Li3YV4O12 (P1)

The starting structure is that of YFe4Cu3O12 (Im-3), with Fe replaced by V, and Cu replaced by Li.

VASP relaxed the atoms and the lattice in PBE+U, with PBE PAW potentials (Li_sv, O, V_pv, Y_sv), a 520 eV cutoff, Gaussian smearing of 0.05 eV, U = 3.25 eV on V d and 5×5×5 k-points along the computed cell's own vectors. r2SCAN was run once at that geometry, with no U, from the same starting spins. The spins are collinear and spin–orbit coupling is left out, so no moment has an orbital part. An atom's moment is the part within a sphere round it, so the atoms' moments needn't add up to the cell's. In a test, such moments on V to Ni lay typically 0.2 to 0.4 μB from measured ordered moments. In a test, a search of spin orders like the one below ended with antiparallel spins for three in four known antiferromagnets, and with parallel ones for seven in eight ferromagnets.

Computing times, on virtual CPUs of a shared Intel Xeon server
Method | k-points | Work | Runs | Total CPU time
PBE+U (VASP) | 5×5×5 | 1 cell of 20 atoms, relaxed | 32 | 36 h
r2SCAN (VASP) | 5×5×5 | 1 cell of 20 atoms, fixed geometry | 1 | 1.8 h
A total includes any relaxation, mostly from another method's geometry, and further runs for band edges, spin states, other properties or references, whose cells and meshes can differ.

The PBE+U formation energy is against the pure elements, each relaxed by the same method but with no U on V. It includes the fitted corrections of Wang et al. (2021) that the Materials Project uses: −0.687 eV for each O and −1.700 eV for each V. In a test on known compounds, such values lay typically 0.05 eV per atom from measured enthalpies, and over 0.18 in one case of ten. It doesn't show whether the crystal is stable against other compounds.

The crystal is triclinic, P1 (No. 1), with a = 6.379 Å, b = 6.387 Å, c = 6.390 Å, α = 109.8°, β = 108.9°, γ = 109.6°. These and the sites are of the conventional cell, and the computed one has 20 atoms.

Element | Site | Position | Spin moment in PBE+U (μB) | Spin moment in r2SCAN (μB)
Li | 1a | 0.4973, 0.5064, 0.0022 | 0.00 | 0.00
Li | 1a | 0.4778, 0.9783, 0.5026 | 0.00 | 0.00
Li | 1a | 0.0462, 0.5039, 0.5499 | 0.00 | 0.00
O | 1a | 0.7057, 0.8128, 0.5130 | −0.02 | −0.02
O | 1a | 0.2915, 0.1938, 0.4708 | −0.05 | −0.05
O | 1a | 0.7000, 0.1792, 0.8883 | −0.01 | −0.02
O | 1a | 0.2989, 0.8249, 0.0993 | −0.01 | −0.02
O | 1a | 0.8173, 0.1209, 0.2920 | −0.01 | −0.01
O | 1a | 0.1784, 0.8898, 0.6889 | −0.01 | −0.02
O | 1a | 0.1834, 0.4854, 0.2788 | −0.05 | −0.06
O | 1a | 0.8240, 0.5372, 0.7187 | −0.03 | −0.04
O | 1a | 0.4680, 0.2854, 0.1679 | −0.01 | 0.00
O | 1a | 0.5180, 0.7174, 0.8142 | −0.01 | −0.02
O | 1a | 0.1001, 0.2858, 0.7908 | −0.01 | −0.01
O | 1a | 0.8955, 0.7297, 0.1877 | −0.01 | −0.02
V | 1a | 0.5285, 0.0202, 0.0307 | 0.10 | 0.22
V | 1a | 0.9968, 0.4987, 0.9999 | 0.99 | 0.91
V | 1a | 0.9954, 0.9814, 0.5126 | 0.06 | 0.16
V | 1a | 0.4976, 0.4927, 0.5049 | 0.98 | 0.89
Y | 1a | 0.0061, 0.9987, 0.0121 | 0.00 | 0.00

Net spin moment of the 20-atom cell: PBE+U gives 2.00 μB, r2SCAN gives 2.00 μB
Formation energy: PBE+U gives −2.605 eV/atom
Volume: PBE+U gives 10.04 Å³ per atom

In PBE+U the state given has parallel spins, and a gap at the computed k-points. Its spins started with sizes of 3 μB on V. The crystal was first relaxed from a start with parallel spins, and two other patterns of signs were then tried at that geometry. The first state was taken further. The nearest other had antiparallel spins that cancel, and lay 37 meV per atom of V above it. An order that wasn't tried may lie lower. While the symmetry was kept, the lowest of these states had partly filled d levels and no gap. So it was relaxed again with no symmetry, which lets the d orbitals fill otherwise. That lowered it by 24 meV per atom, and gave the structure and values here. The orders weren't compared again. Any distortions of under 0.02 Å were then averaged out. The crystal started in the space group Im-3 and ended in P1. That change may belong to this one state at 0 K, and need not be seen in a sample.